Relaxed structures: Y6CSe3S2

Films of Y6CSe3S2 were cut with (010) or (100) faces. Each has the bulk's composition, and bare surfaces. Indices refer to the conventional cell of the ordered crystal (C2/m). On the hexagonal axes of the simpler crystal in which C and S aren't told apart, (010) is of the type {11-20}. The in-plane lattice was held at the bulk's, and all atoms relaxed.

Y6CSe3S2 (C2/m), relaxed in PBEsol (GPAW):
{"group": "C2/m", "cell": {"a": 6.701, "b": 11.584, "c": 6.851, "beta": 108.95}, "sites": [["C", "2a", 0, 0, 0], ["S", "4g", 0, 0.3343, 0], ["Se", "2d", 0, 0.5, 0.5], ["Se", "4h", 0, 0.1734, 0.5], ["Y", "4i", 0.2342, 0, 0.7794], ["Y", "8j", 0.226, 0.1544, 0.216]]}

The (010) surface of Y6CSe3S2 (C2/m), 11.6 Å film, relaxed in r2SCAN (VASP):
24
Lattice="6.9376 -0.0049 0 -2.208 6.4272 0 0 0 22.8083" pbc="T T F"
Se 2.365 3.211 6.362
S 0 0 6.489
Y 4.843 1.769 6.822
Y -0.113 4.653 6.822
Y 0.984 1.686 8.433
C -1.104 3.214 8.45
Y 3.746 4.736 8.433
Se 3.469 -0.002 8.451
Y 4.84 1.752 10.32
Y -0.11 4.67 10.32
S 0 0 10.4
Se 2.365 3.211 10.492
Se 3.469 -0.002 12.316
S -1.104 3.214 12.408
Y 0.994 1.456 12.488
Y 3.736 4.966 12.488
C 0 0 14.359
Y 4.85 1.522 14.375
Se 2.365 3.211 14.358
Y -0.12 4.9 14.375
Y 0.991 1.44 15.987
Y 3.739 4.983 15.987
S -1.104 3.214 16.319
Se 3.469 -0.002 16.446

The (010) surface of Y6CSe3S2 (C2/m), 11.6 Å film, relaxed in PBEsol (GPAW):
24
Lattice="6.8513 0 0 -2.1761 6.3383 0 0 0 22.8083" pbc="T T F"
Se 2.338 3.169 6.407
S 0 0 6.542
Y 4.778 1.74 6.886
Y -0.103 4.599 6.886
Se 3.426 0 8.503
Y 0.983 1.663 8.476
C -1.088 3.169 8.488
Y 3.692 4.675 8.476
Y 4.776 1.729 10.342
Y -0.101 4.609 10.342
S 0 0 10.41
Se 2.338 3.169 10.513
Se 3.426 0 12.296
S -1.088 3.169 12.399
Y 0.987 1.44 12.466
Y 3.688 4.898 12.466
C 0 0 14.32
Y 4.78 1.506 14.332
Se 2.338 3.169 14.305
Y -0.105 4.832 14.332
Y 0.985 1.429 15.923
Y 3.69 4.909 15.923
S -1.088 3.169 16.266
Se 3.426 0 16.401

The (100) surface of Y6CSe3S2 (C2/m), 9.5 Å film, relaxed in r2SCAN (VASP):
36
Lattice="6.9376 0 0 0 11.7519 0 0 0 22.3073" pbc="T T F"
Y 5.884 5.876 6.621
Y 2.032 4.209 6.652
Y 2.032 7.543 6.652
Se 4.535 3.826 7.902
Se 4.535 7.926 7.902
Se 4.591 0 7.971
S 1.101 2.053 7.956
C 0.999 5.876 8.05
S 1.101 9.699 7.956
Y 0.072 0 9.454
Y 0.008 4.029 9.478
Y 3.16 5.876 9.492
Y 0.008 7.723 9.478
Y 3.254 1.766 9.623
Y 3.254 9.986 9.623
C 2.204 0 11.154
Se 5.672 1.957 11.154
S 2.204 3.889 11.154
Se 5.672 5.876 11.154
S 2.204 7.863 11.154
Se 5.672 9.795 11.154
Y 1.153 1.766 12.684
Y 1.153 9.986 12.684
Y 4.399 4.029 12.829
Y 1.247 5.876 12.815
Y 4.399 7.723 12.829
Y 4.335 0 12.854
Se 6.754 0 14.336
C 3.408 5.876 14.257
S 3.306 2.053 14.351
Se 6.81 3.826 14.406
Se 6.81 7.926 14.406
S 3.306 9.699 14.351
Y 2.375 4.209 15.655
Y 5.461 5.876 15.686
Y 2.375 7.543 15.655

The (100) surface of Y6CSe3S2 (C2/m), 9.5 Å film, relaxed in PBEsol (GPAW):
36
Lattice="6.8513 0 0 0 11.5837 0 0 0 22.3073" pbc="T T F"
Y 2.016 4.115 6.729
Y 5.875 5.792 6.694
Y 2.016 7.469 6.729
Se 4.494 3.765 7.919
Se 4.494 7.819 7.919
Se 4.534 0 7.986
S 1.074 2.007 7.977
S 1.074 9.576 7.977
C 1.02 5.792 8.081
Y 0.067 0 9.5
Y 0.021 3.96 9.519
Y 3.137 5.792 9.533
Y 0.021 7.624 9.519
Y 3.213 1.747 9.646
Y 3.213 9.836 9.646
C 2.176 0 11.154
Se 5.602 1.931 11.154
S 2.176 3.83 11.154
Se 5.602 5.792 11.154
S 2.176 7.754 11.154
Se 5.602 9.653 11.154
Y 1.139 1.747 12.661
Y 1.139 9.836 12.661
Y 4.286 0 12.808
Y 4.331 3.96 12.788
Y 1.215 5.792 12.774
Y 4.331 7.624 12.788
C 3.333 5.792 14.227
Se 6.669 0 14.321
S 3.278 2.007 14.33
S 3.278 9.576 14.33
Se 6.709 3.765 14.388
Se 6.709 7.819 14.388
Y 2.336 4.115 15.578
Y 5.329 5.792 15.613
Y 2.336 7.469 15.578
